Relaxed structures: LuNi2B2C

Biaxial strain was applied to LuNi2B2C in the (110) plane. Positive strain is tensile. Indices refer to the conventional cell of the ordered crystal (I4/mmm). The atoms and the rest of the lattice relaxed, so that the only stress is the imposed one.

LuNi2B2C (I4/mmm), relaxed in optB88-vdW (SIESTA):
{"group": "I4/mmm", "cell": {"a": 3.465, "c": 10.602}, "sites": [["B", "4e", 0, 0, 0.3579], ["C", "2b", 0, 0, 0.5], ["Lu", "2a", 0, 0, 0], ["Ni", "4d", 0, 0.5, 0.25]]}

LuNi2B2C (I4/mmm), +1.2% biaxial strain in the (110) plane, relaxed in PBEsol (VASP):
{"group": "Fmmm", "cell": {"a": 4.821, "b": 4.911, "c": 10.596}, "sites": [["B", "8i", 0, 0, 0.3586], ["C", "4b", 0, 0, 0.5], ["Lu", "4a", 0, 0, 0], ["Ni", "8f", 0.25, 0.25, 0.25]]}

LuNi2B2C (I4/mmm), +1.2% biaxial strain in the (110) plane, relaxed in optB88-vdW (SIESTA):
{"group": "Fmmm", "cell": {"a": 4.867, "b": 4.959, "c": 10.73}, "sites": [["B", "8i", 0, 0, 0.3589], ["C", "4b", 0, 0, 0.5], ["Lu", "4a", 0, 0, 0], ["Ni", "8f", 0.25, 0.25, 0.25]]}

LuNi2B2C (I4/mmm), +2.4% biaxial strain in the (110) plane, relaxed in PBEsol (VASP):
{"group": "Fmmm", "cell": {"a": 4.795, "b": 4.969, "c": 10.722}, "sites": [["B", "8i", 0, 0, 0.3595], ["C", "4b", 0, 0, 0.5], ["Lu", "4a", 0, 0, 0], ["Ni", "8f", 0.25, 0.25, 0.25]]}

LuNi2B2C (I4/mmm), +2.4% biaxial strain in the (110) plane, relaxed in optB88-vdW (SIESTA):
{"group": "Fmmm", "cell": {"a": 4.838, "b": 5.018, "c": 10.857}, "sites": [["B", "8i", 0, 0, 0.3597], ["C", "4b", 0, 0, 0.5], ["Lu", "4a", 0, 0, 0], ["Ni", "8f", 0.25, 0.25, 0.25]]}

LuNi2B2C (I4/mmm), +3.6% biaxial strain in the (110) plane, relaxed in PBEsol (VASP):
{"group": "Fmmm", "cell": {"a": 4.773, "b": 5.027, "c": 10.848}, "sites": [["B", "8i", 0, 0, 0.3603], ["C", "4b", 0, 0, 0.5], ["Lu", "4a", 0, 0, 0], ["Ni", "8f", 0.25, 0.25, 0.25]]}

LuNi2B2C (I4/mmm), +3.6% biaxial strain in the (110) plane, relaxed in optB88-vdW (SIESTA):
{"group": "Fmmm", "cell": {"a": 4.819, "b": 5.076, "c": 10.985}, "sites": [["B", "8i", 0, 0, 0.3604], ["C", "4b", 0, 0, 0.5], ["Lu", "4a", 0, 0, 0], ["Ni", "8f", 0.25, 0.25, 0.25]]}

LuNi2B2C (I4/mmm), +3.6% biaxial strain in the (110) plane, other dimensions held, relaxed in PBEsol (VASP):
{"group": "Fmmm", "cell": {"a": 4.852, "b": 5.027, "c": 10.848}, "sites": [["B", "8i", 0, 0, 0.3601], ["C", "4b", 0, 0, 0.5], ["Lu", "4a", 0, 0, 0], ["Ni", "8f", 0.25, 0.25, 0.25]]}

LuNi2B2C (I4/mmm), +3.6% biaxial strain in the (110) plane, other dimensions held, relaxed in optB88-vdW (SIESTA):
{"group": "Fmmm", "cell": {"a": 4.9, "b": 5.076, "c": 10.985}, "sites": [["B", "8i", 0, 0, 0.3602], ["C", "4b", 0, 0, 0.5], ["Lu", "4a", 0, 0, 0], ["Ni", "8f", 0.25, 0.25, 0.25]]}
